Relaxed structures: Li3PS4

In Li3PS4, a fraction x of the S atoms was replaced by Se. Every composition used one cell of 8 atoms with 4 of these sites, and the atoms and the lattice relaxed.

Li3PS4 (I-42m), relaxed in LDA (our DFT code):
{"group": "I-42m", "cell": {"a": 5.458, "c": 9.821}, "sites": [["Li", "2b", 0, 0, 0.5], ["Li", "4d", 0, 0.5, 0.25], ["P", "2a", 0, 0, 0], ["S", "8i", 0.2166, 0.2166, 0.1198]]}

Li3PS4 (I-42m), relaxed in PBE+D3(BJ) (CP2K):
{"group": "I-42m", "cell": {"a": 5.505, "c": 9.795}, "sites": [["Li", "2b", 0, 0, 0.5], ["Li", "4d", 0, 0.5, 0.25], ["P", "2a", 0, 0, 0], ["S", "8i", 0.2168, 0.2168, 0.1202]]}

Li3PSeS3 (Cm), relaxed in LDA (our DFT code):
{"group": "Cm", "cell": {"a": 7.855, "b": 7.849, "c": 6.265, "beta": 128.02}, "sites": [["Li", "2a", 0.498, 0, 0.984], ["Li", "4b", 0.0083, 0.2369, 0.5102], ["P", "2a", 0.4909, 0.5, 0.9958], ["S", "2a", 0.3904, 0.5, 0.2288], ["S", "4b", 0.3789, 0.2867, 0.7572], ["Se", "2a", 0.3462, 0, 0.2567]]}

Li3PSeS3 (Cm), relaxed in r2SCAN (our DFT code):
{"group": "Cm", "cell": {"a": 8.002, "b": 8.006, "c": 6.425, "beta": 127.65}, "sites": [["Li", "2a", 0.001, 0.5, 0.9872], ["Li", "4b", 0.0069, 0.2382, 0.5091], ["P", "2a", 0.4907, 0.5, 0.9948], ["S", "2a", 0.3939, 0.5, 0.2259], ["S", "4b", 0.3806, 0.2902, 0.7626], ["Se", "2a", 0.3395, 0, 0.2486]]}

Li3PSeS3 (Cm), relaxed in PBE+D3(BJ) (CP2K):
{"group": "Cm", "cell": {"a": 7.923, "b": 7.922, "c": 6.279, "beta": 128.25}, "sites": [["Li", "2a", 0.4979, 0, 0.9836], ["Li", "4b", 0.0081, 0.237, 0.5101], ["P", "2a", 0.4905, 0.5, 0.9957], ["S", "2a", 0.3903, 0.5, 0.2296], ["S", "4b", 0.3783, 0.2866, 0.7565], ["Se", "2a", 0.3485, 0, 0.2579]]}

Li3PSe2S2 (Fmm2), relaxed in LDA (our DFT code):
{"group": "Fmm2", "cell": {"a": 7.982, "b": 8.033, "c": 9.87}, "sites": [["Li", "4a", 0, 0, 0.5157], ["Li", "8b", 0.25, 0.25, 0.2387], ["P", "4a", 0, 0, 0.0044], ["S", "8d", 0.2102, 0, 0.1238], ["Se", "8c", 0, 0.2249, 0.8775]]}

Li3PSe2S2 (Fmm2), relaxed in r2SCAN (our DFT code):
{"group": "Fmm2", "cell": {"a": 8.137, "b": 8.155, "c": 10.238}, "sites": [["Li", "4a", 0, 0, 0.5123], ["Li", "8b", 0.25, 0.25, 0.2402], ["P", "4a", 0, 0, 0.0053], ["S", "8d", 0.207, 0, 0.1204], ["Se", "8c", 0, 0.2212, 0.8806]]}

Li3PSe2S2 (Fmm2), relaxed in PBE+D3(BJ) (CP2K):
{"group": "Fmm2", "cell": {"a": 8.064, "b": 8.126, "c": 9.838}, "sites": [["Li", "4a", 0, 0, 0.5161], ["Li", "8b", 0.25, 0.25, 0.2384], ["P", "4a", 0, 0, 0.0045], ["S", "8d", 0.2102, 0, 0.1245], ["Se", "8c", 0, 0.2264, 0.8768]]}

Li3PSe3S (Cm), relaxed in LDA (our DFT code):
{"group": "Cm", "cell": {"a": 8.099, "b": 8.143, "c": 6.382, "beta": 128.57}, "sites": [["Li", "2a", 0.0084, 0.5, 0.016], ["Li", "4b", 0.0007, 0.236, 0.4872], ["P", "2a", 0.4935, 0.5, 0.0042], ["S", "2a", 0.3929, 0.5, 0.2294], ["Se", "2a", 0.3427, 0, 0.2715], ["Se", "4b", 0.3805, 0.278, 0.7522]]}

Li3PSe3S (Cm), relaxed in PBE+D3(BJ) (CP2K):
{"group": "Cm", "cell": {"a": 8.164, "b": 8.214, "c": 6.418, "beta": 128.71}, "sites": [["Li", "2a", 0.4928, 0, 0.983], ["Li", "4b", 0.499, 0.2647, 0.513], ["P", "2a", 0.0072, 0, 0.996], ["S", "2a", 0.1079, 0, 0.7712], ["Se", "2a", 0.1549, 0.5, 0.7267], ["Se", "4b", 0.1196, 0.2239, 0.2486]]}

Li3PSe4 (I-42m), relaxed in LDA (our DFT code):
{"group": "I-42m", "cell": {"a": 5.843, "c": 10.034}, "sites": [["Li", "2b", 0, 0, 0.5], ["Li", "4d", 0, 0.5, 0.25], ["P", "2a", 0, 0, 0], ["Se", "8i", 0.2189, 0.2189, 0.1258]]}

Li3PSe4 (I-42m), relaxed in PBE+D3(BJ) (CP2K):
{"group": "I-42m", "cell": {"a": 5.892, "c": 10.093}, "sites": [["Li", "2b", 0, 0, 0.5], ["Li", "4d", 0, 0.5, 0.25], ["P", "2a", 0, 0, 0], ["Se", "8i", 0.2208, 0.2208, 0.1261]]}
